MnZr3O8 (R-3m)

MnZr3O8 was modelled from MnPt3O8 (R-3m) by replacing Pt by Rh, then replacing Rh by Zr.

rev-vdW-DF2: plane-wave DFT (VASP), gave the structure
HSE06: hybrid DFT (VASP), at the rev-vdW-DF2 geometry
r2SCAN+rVV10: meta-GGA DFT (VASP), at the rev-vdW-DF2 geometry

Computing times, on virtual CPUs of a shared Intel Xeon server
Method | k-points | One run
rev-vdW-DF2 (VASP) | 7×7×7 | not given
r2SCAN+rVV10 (VASP) | 7×7×7 | not given
HSE06 (VASP) | 4×4×4 | not given
PBEsol+DMFT (w2dynamics) | 8×8×8 | 17 min on 8 CPUs
One run is the wall time to compute the 12-atom cell from scratch, at fixed geometry with those k-points, plus any analysis of its bands, orbitals and charges, which differs between methods. DMFT's k-points and times are for primitive cells, which can have fewer atoms, and one run covers its bands and all the iterations of its loop.

The cell's proportions changed by 64% as it relaxed. A machine-learned potential finds that this structure, once disturbed, distorts and gains at least 45 meV per atom. The formation energy's elemental references include antiferromagnetic fcc Mn. Optical values are for the mean permittivity over polarisations, from direct transitions, broadened by 0.1 eV or more, and lack excitons, local fields and phonons. They have a k-mesh of their own (10×10×10), which can leave them a few per cent off. For HSE06 they come from the transitions of rev-vdW-DF2, all moved by the difference between the direct gaps, which can jump by a few tenths of an eV where that gap changes its k-point or its bands. The onset of absorption is not the band gap. In tests on known crystals, it was typically 23% too low in PBEsol and 8% too low in r2SCAN, but 9% too high with the hybrid HSE06. Where d or f shells are partly filled, semilocal DFT can put their empty levels several eV too low, or make an insulator a metal, and the spectrum is then far off. The spins were started parallel, and another order may lie lower.

data_MnZr3O8
_symmetry_space_group_name_H-M 'R-3m'
_symmetry_Int_Tables_number 166
_cell_length_a 6.991
_cell_length_b 6.991
_cell_length_c 9.207
_cell_angle_alpha 90
_cell_angle_beta 90
_cell_angle_gamma 120
loop_
_atom_site_label
_atom_site_fract_x
_atom_site_fract_y
_atom_site_fract_z
O1 0 0 0.3178
O2 0.1426 0.2852 0.0978
Mn1 0 0 0
Zr1 0 0.5 0

Property | rev-vdW-DF2 | HSE06 | r2SCAN+rVV10
Band gap (eV) | 1.21 | 2.24 | 1.48
Formation energy (eV/atom) | −3.081 | n/a | n/a
Spin moment per atom (μB) | 0.25 | 0.25 | 0.25
Volume per atom (Å³) | 10.82 | n/a | n/a
Onset of strong absorption (10 per μm), in eV | 2.31 | 3.76 | 2.64

In rev-vdW-DF2 the valence edge is mainly Mn d and O p; the conduction edge is mainly Mn d and Zr d. The Bethe-Salpeter method HSE06+BSE in the program VASP has no result, as it failed a test of convergence. Dynamical mean-field theory (PBEsol+DMFT in w2dynamics; U = 6.8 eV and J = 0.76 eV on Mn d; a static U of 8 eV on O p) describes the paramagnet at 600 K. Such results depend on U and J, and a gap is typically 0.6 eV off. The paramagnet is an insulator, whose states are 54% Mn d just below the gap and 55% just above. It has a gap of about 2.1 eV and unscreened d moments of up to 3.1 μB.